Trigonal ScGe2GaS5 from first principles

This crystal was built from ScGe2SbTe5 (P3m1; itself made from Ge2Sb2Te5 by substitution) by replacing Sb by Ga, then replacing Te by S.

Structure relaxed by rVV10 in the program VASP. Also run on that structure: the hybrid HSE06 (our DFT code). Relaxed separately: LDA (our DFT code).

Computing times, on virtual CPUs of a shared Intel Xeon (Granite Rapids) server
Method | k-points | One run
rVV10 (VASP) | 9×9×2 | not given
LDA (our DFT code) | 9×9×2 | 20 s on 1 CPU
r2SCAN (our DFT code) | 9×9×2 | 3.9 min on 2 CPUs
HSE06 (our DFT code) | 5×5×1 | 3.7 min on 1 CPU
One run is the wall time to compute the 9-atom cell from scratch, at fixed geometry with those k-points, plus any analysis of its bands, orbitals and charges, which differs between methods.

A machine-learned potential finds that this structure, once disturbed, distorts and gains at least 29 meV per atom. The HSE06 k-mesh misses a band edge, which was reached by a step of 0.12 eV along the rVV10 bands. The formation energy's elemental references include the S8 molecule. The geometry comes from the rVV10 functional, which tends to make lattice constants too large, by up to about 3%.

Band gap (eV): rVV10 gives 0.09, HSE06 gives 0.47, LDA gives 0.00
Formation energy (eV/atom): rVV10 gives −0.883, LDA gives −0.888
Volume per atom (Å³): rVV10 gives 20.68, LDA gives 18.74

At 0 K, rVV10 in our DFT code finds a vibration that is very soft or unstable.

data_ScGe2GaS5
_symmetry_space_group_name_H-M 'P3m1'
_symmetry_Int_Tables_number 156
_cell_length_a 3.764
_cell_length_b 3.764
_cell_length_c 15.171
_cell_angle_alpha 90
_cell_angle_beta 90
_cell_angle_gamma 120
loop_
_atom_site_label
_atom_site_fract_x
_atom_site_fract_y
_atom_site_fract_z
Sc1 0 0 0.3268
Ge1 0.3333 0.6667 0.1032
Ge2 0.6667 0.3333 0.888
Ga1 0 0 0.669
S1 0 0 0.0003
S2 0.6667 0.3333 0.2167
S3 0.3333 0.6667 0.7875
S4 0.3333 0.6667 0.4091
S5 0.6667 0.3333 0.5994